Relaxed structures: LiZnN

A uniaxial stress strained LiZnN along [111]. Positive strain is tensile. The atoms and the rest of the lattice relaxed, so that the only stress is the imposed one.

LiZnN (F-43m), relaxed in SCAN (VASP):
{"group": "F-43m", "cell": {"a": 4.862}, "sites": [["Li", "4c", 0.25, 0.25, 0.25], ["N", "4a", 0, 0, 0], ["Zn", "4d", 0.25, 0.25, 0.75]]}

LiZnN (F-43m), relaxed in PBEsol+D3 (SIESTA):
{"group": "F-43m", "cell": {"a": 4.826}, "sites": [["Li", "4c", 0.25, 0.25, 0.25], ["N", "4a", 0, 0, 0], ["Zn", "4d", 0.25, 0.25, 0.75]]}

LiZnN (F-43m), -1% uniaxial strain along [111], relaxed in PBEsol (VASP):
{"group": "R3m", "cell": {"a": 3.445, "c": 8.332}, "sites": [["Li", "3a", 0, 0, 0.75], ["N", "3a", 0, 0, 0.9998], ["Zn", "3a", 0, 0, 0.2502]]}

LiZnN (F-43m), -1% uniaxial strain along [111], relaxed in SCAN (VASP):
{"group": "R3m", "cell": {"a": 3.446, "c": 8.337}, "sites": [["Li", "3a", 0, 0, 0.2501], ["N", "3a", 0, 0, 0.0003], ["Zn", "3a", 0, 0, 0.7496]]}

LiZnN (F-43m), -0.5% uniaxial strain along [111], relaxed in PBEsol (VASP):
{"group": "R3m", "cell": {"a": 3.44, "c": 8.374}, "sites": [["Li", "3a", 0, 0, 0.25], ["N", "3a", 0, 0, 0.0001], ["Zn", "3a", 0, 0, 0.7499]]}

LiZnN (F-43m), -0.5% uniaxial strain along [111], relaxed in SCAN (VASP):
{"group": "R3m", "cell": {"a": 3.442, "c": 8.38}, "sites": [["Li", "3a", 0, 0, 0.2501], ["N", "3a", 0, 0, 0.0001], ["Zn", "3a", 0, 0, 0.7498]]}

LiZnN (F-43m), +0.5% uniaxial strain along [111], relaxed in PBEsol (VASP):
{"group": "R3m", "cell": {"a": 3.432, "c": 8.459}, "sites": [["Li", "3a", 0, 0, 0.25], ["N", "3a", 0, 0, 0.9999], ["Zn", "3a", 0, 0, 0.7501]]}

LiZnN (F-43m), +0.5% uniaxial strain along [111], relaxed in SCAN (VASP):
{"group": "R3m", "cell": {"a": 3.434, "c": 8.464}, "sites": [["Li", "3a", 0, 0, 0.2499], ["N", "3a", 0, 0, 0.9998], ["Zn", "3a", 0, 0, 0.7502]]}

LiZnN (F-43m), +1% uniaxial strain along [111], relaxed in PBEsol (VASP):
{"group": "R3m", "cell": {"a": 3.428, "c": 8.501}, "sites": [["Li", "3a", 0, 0, 0.2501], ["N", "3a", 0, 0, 0.9998], ["Zn", "3a", 0, 0, 0.7501]]}

LiZnN (F-43m), +1% uniaxial strain along [111], relaxed in SCAN (VASP):
{"group": "R3m", "cell": {"a": 3.43, "c": 8.506}, "sites": [["Li", "3a", 0, 0, 0.2499], ["N", "3a", 0, 0, 0.9997], ["Zn", "3a", 0, 0, 0.7504]]}

LiZnN (F-43m), +1% uniaxial strain along [111], relaxed in PBEsol+D3 (SIESTA):
{"group": "R3m", "cell": {"a": 3.404, "c": 8.443}, "sites": [["Li", "3a", 0, 0, 0.2501], ["N", "3a", 0, 0, 0.9997], ["Zn", "3a", 0, 0, 0.7503]]}

LiZnN (F-43m), +1% uniaxial strain along [111], other dimensions held, relaxed in PBEsol (VASP):
{"group": "R3m", "cell": {"a": 3.436, "c": 8.501}, "sites": [["Li", "3a", 0, 0, 0.2501], ["N", "3a", 0, 0, 0.9999], ["Zn", "3a", 0, 0, 0.7501]]}

LiZnN (F-43m), +1% uniaxial strain along [111], other dimensions held, relaxed in SCAN (VASP):
{"group": "R3m", "cell": {"a": 3.438, "c": 8.506}, "sites": [["Li", "3a", 0, 0, 0.7501], ["N", "3a", 0, 0, 0.0003], ["Zn", "3a", 0, 0, 0.2497]]}
